Li2NbSbSe6 (R-3)

This crystal was modelled from Li2NbBiO6 (R-3; itself made from LiNbO3 by substitution) by replacing O by Se, then replacing Bi by Sb.

Method
Structure relaxed by PBEsol in the program VASP. Relaxed separately: the machine-learned potential PET-OMAD-S.

Computing times, on virtual CPUs of a shared server
Method | k-points | One run
PBEsol (VASP) | 7×7×7 | 4.2 min on 2 CPUs
PET-OMAD-S | n/a | under 1 s on 1 CPU
One run is the wall time to compute the 10-atom cell from scratch, at fixed geometry with those k-points, plus any analysis of its bands, orbitals and charges, which differs between methods.

A machine-learned potential finds that this structure, once disturbed, distorts and gains at least 69 meV per atom. The density of states is a broadened average over interpolated bands, and can be 20% or more from the value at the Fermi level itself.

Properties
Property | PBEsol | PET-OMAD-S
Formation energy (eV/atom) | −0.514 | −0.514
Volume per atom (Å³) | 21.85 | 21.61
Bulk modulus (GPa) | n/a | 41
Density of states at E_F (states/eV per atom) | 0.52 | n/a
Highest phonon at Γ (cm⁻¹) | n/a | 324

It has no band gap in PBEsol, and the states at the Fermi level are mainly Se p. Local-orbital PBE in the program CP2K disagrees on the volume per atom, giving 23.71 Å³.

Stability
At 0 K, local-orbital PBE in the program CP2K finds it unstable against strain.

Structure
The crystal is trigonal (R-3). Its primitive cell in POSCAR format:
Li2NbSbSe6
1.0
3.2771 1.892 5.8725
-3.2771 1.892 5.8725
0 -3.7841 5.8725
Li Se Nb Sb
2 6 1 1
Direct
0.1742 0.1742 0.1742
0.8258 0.8258 0.8258
0.7242 0.0907 0.4324
0.4324 0.7242 0.0907
0.2758 0.9093 0.5676
0.9093 0.5676 0.2758
0.5676 0.2758 0.9093
0.0907 0.4324 0.7242
0.5 0.5 0.5
0 0 0